Computed properties of TaRh2Al (I4/mmm)

The starting structure is a calculated one from the Alexandria database (agm002327068).

How was it computed?
The geometry is from PBEsol (420 eV cutoff) under symmetry constraints. Values from the machine-learned potential MACE-MPA-0 follow a separate relaxation.

Computing times, on virtual CPUs of a shared AMD EPYC server
Method | k-points | One run
PBEsol | 14×14×14 | 42 s on 1 CPU
r2SCAN | 14×14×14 | 60 s on 1 CPU
HSE06 | 11×11×11 | 31 s on 8 CPUs
HISS | 11×11×11 | 29 s on 8 CPUs
MACE-MPA-0 | n/a | under 1 s on 1 CPU
PBEsol+DMFT (w2dynamics) | 16×16×16 | not given
One run is the wall time to compute the 4-atom cell from scratch, at fixed geometry with those k-points, plus any analysis of its bands, orbitals and charges, which differs between methods. DMFT's k-points and times are for primitive cells, which can have fewer atoms, and one run covers its bands and all the iterations of its loop.

The plasma energy is the unscreened one, from the bands' slopes on the Fermi surface, which was sampled on a fine grid of its own, and not on the k-mesh. It is not the plasmon's energy, which is shifted by transitions between bands. Among metals that have been measured, Drude fits to optical data mostly come within 10% of such values for simple and noble metals. They are up to about 40% lower for transition metals and their compounds, and lower still for strongly correlated ones. The mean over directions is a root mean square, and can be far from the value in any one direction: here the values in the basal plane and along c differ by a factor of up to 1.6. Spin-orbit coupling can matter with Ta: in tests on metals with 5d elements, it lowered the plasma energy by 5% typically and 17% at most. The resistivity is only the part that phonons cause in a perfect, ordered crystal, by the Boltzmann equation with harmonic phonons and no thermal expansion. In tests, half of 74 compounds measured 1.1 to 2 times r2SCAN's value, or 1.2 to 2.1 times PBEsol's, in part from their defects. A quarter measured more, carbides often several times as much, and a few about a third less than was computed. Spin-orbit coupling is left out, and can matter with Ta: in tests with Ta, W, Re, Ir and Pt, leaving it out put the resistivity 4 to 36% low. The mean over directions is the inverse of the mean conductivity, and is near a polycrystal's value.

Where are the atoms?
The crystal is tetragonal (I4/mmm). Its primitive cell in extended XYZ format, in Å:
4
Lattice="-2.0152 2.0152 3.5826 2.0152 -2.0152 3.5826 2.0152 2.0152 -3.5826" pbc="T T T"
Al 0 0 3.583
Rh 0 2.015 1.791
Rh 2.015 0 1.791
Ta 0 0 0

What does the calculation predict?
Property | PBEsol | MACE-MPA-0
Formation energy (eV/atom) | −0.759 | −0.766
Volume per atom (Å³) | 14.55 | 14.81
Resistivity from phonons at 300 K (mean over directions), in μΩ cm | 35.4 | n/a
Drude plasma energy (mean over directions), in eV | 3.71 | n/a

It has no band gap in PBEsol, and the states at the Fermi level are mainly Rh d and Ta d. It has none in HSE06 or HISS either. Dynamical mean-field theory (PBEsol+DMFT in w2dynamics; U = 4.5 eV and J = 0.67 eV on Rh d) describes the paramagnet at 600 K. Such results depend on U and J. The paramagnet is a Fermi liquid. It has a mass enhancement of 1.1 and no large unscreened d moment.

What is known of its stability?
At 0 K, PBEsol finds no imaginary vibration in a supercell of 500 atoms, though MACE-MPA-0 finds it unstable, with imaginary vibration in a supercell of 32 atoms (down to 66i cm⁻¹).